Crystal record: W2MnTe4Se2 (P3m1)

W2MnTe4Se2 was built from W2MnS4Se2 (P3m1) by replacing S by Te.

How was it computed?
Our DFT code relaxed the cell in r2SCAN+rVV10, with our DFT code's soft PAW datasets, plane waves to 500 eV, Gaussian smearing of 0.1 eV. That geometry also served for the hybrid HSE06 (our DFT code). A copy was also relaxed with rVV10 (our DFT code).

Computing times, on virtual CPUs of a shared AMD EPYC server
Method | k-points | One run
r2SCAN+rVV10 (our DFT code) | 10×10×2 | 75 s on 2 CPUs
r2SCAN+rVV10 (VASP) | 10×10×2 | not given
rVV10 (our DFT code) | 10×10×2 | 97 s on 1 CPU
MS-PBEl (VASP) | 10×10×2 | not given
r2SCAN (VASP) | 10×10×2 | not given
HSE06 (our DFT code) | 10×10×2 | 2 min on 16 CPUs
HISS (our DFT code) | 6×6×1 | 2.3 min on 2 CPUs
PBEsol+DMFT (w2dynamics) | 12×12×2 | not given
One run is the wall time to compute the 9-atom cell from scratch, at fixed geometry with those k-points, plus any analysis of its bands, orbitals and charges, which differs between methods. DMFT's k-points and times are for primitive cells, which can have fewer atoms, and one run covers its bands and all the iterations of its loop.

r2SCAN+rVV10 tends to overstate a metal's moments. The formation energy's elemental references include antiferromagnetic fcc Mn. HSE06 tends to make a metal's bands too wide and its moments too large, so a GGA is often nearer to measurement. The density of states is a broadened average over interpolated bands, and can be 20% or more from the value at the Fermi level itself. Bulk W2MnTe4Se2 was computed with parallel spins. At its relaxed geometry under rVV10, the lower of two antiparallel starts ends about 185 meV per magnetic atom lower, so the moment, gap and stability given are not the ground state's.

Where are the atoms?
The crystal is trigonal (P3m1). Its primitive cell in JSON:
{"lattice_angstrom": [[3.5312, 0.0, 0.0], [-1.7656, 3.0581, 0.0], [0.0, 0.0, 20.7808]], "species": ["Te", "Te", "Te", "Te", "Mn", "Se", "Se", "W", "W"], "fractional": [[0.0, 0.0, 0.5971], [0.0, 0.0, 0.7706], [0.3333, 0.6667, 0.255], [0.3333, 0.6667, 0.4285], [0.0, 0.0, 0.9974], [0.3333, 0.6667, 0.0691], [0.3333, 0.6667, 0.926], [0.0, 0.0, 0.3417], [0.3333, 0.6667, 0.6839]]}

What does the calculation predict?
Property | r2SCAN+rVV10 | HSE06 | rVV10
Formation energy (eV/atom) | −0.223 | n/a | −0.061
Spin moment per atom (μB) | 0.33 | 0.33 | 0.30
Volume per atom (Å³) | 24.93 | n/a | 25.47
Density of states at E_F (states/eV per atom) | 0.16 | 0.09 | 0.37

It has no band gap in r2SCAN+rVV10. It has none in HSE06 either. Dynamical mean-field theory (PBEsol+DMFT in w2dynamics; U = 6.8 eV and J = 0.76 eV on Mn d; a static U of 3 eV on Se p and 2 eV on Te p) describes the paramagnet at 600 K. Such results depend on U and J, and some true Mott insulators stay metals. The paramagnet is a bad metal, in which d electrons of Mn scatter too strongly to form quasiparticles, so it has no mass enhancement. It has unscreened d moments of up to 3.6 μB.